Relaxed structures: ZrO2

In ZrO2, one O atom in 16 was replaced by N or F. All runs used one cell of 24 atoms, in which the atoms and the lattice relaxed.

N substituting for O in ZrO2 (P42/mnm), 1 in 16, spin-polarized, relaxed in PBEsol (VASP):
{"group": "Imm2", "cell": {"a": 6.864, "b": 12.995, "c": 6.911}, "sites": [["N", "2b", 0, 0.5, 0.6967], ["O", "2a", 0, 0, 0.3053], ["O", "2a", 0, 0, 0.6951], ["O", "2b", 0, 0.5, 0.3072], ["O", "4d", 0, 0.2463, 0.3022], ["O", "4d", 0, 0.2489, 0.6937], ["O", "8e", 0.1941, 0.3746, 0.0039], ["O", "8e", 0.1952, 0.1243, 0.9996], ["Zr", "2a", 0, 0, 0.0003], ["Zr", "2b", 0, 0.5, 0.0062], ["Zr", "4d", 0, 0.1246, 0.5002], ["Zr", "4d", 0, 0.2503, 0.9974], ["Zr", "4d", 0, 0.3737, 0.4942]]}

F substituting for O in ZrO2 (P42/mnm), 1 in 16, relaxed in PBEsol (VASP):
{"group": "Imm2", "cell": {"a": 6.853, "b": 12.988, "c": 6.943}, "sites": [["F", "2b", 0, 0.5, 0.7003], ["O", "2a", 0, 0, 0.3022], ["O", "2a", 0, 0, 0.6979], ["O", "2b", 0, 0.5, 0.316], ["O", "4d", 0, 0.248, 0.3003], ["O", "4d", 0, 0.2496, 0.694], ["O", "8e", 0.1929, 0.3765, 0.9994], ["O", "8e", 0.1964, 0.1247, 0.0011], ["Zr", "2a", 0, 0, 0.0014], ["Zr", "2b", 0, 0.5, 0.026], ["Zr", "4d", 0, 0.1216, 0.5003], ["Zr", "4d", 0, 0.2499, 0.9936], ["Zr", "4d", 0, 0.365, 0.4889]]}
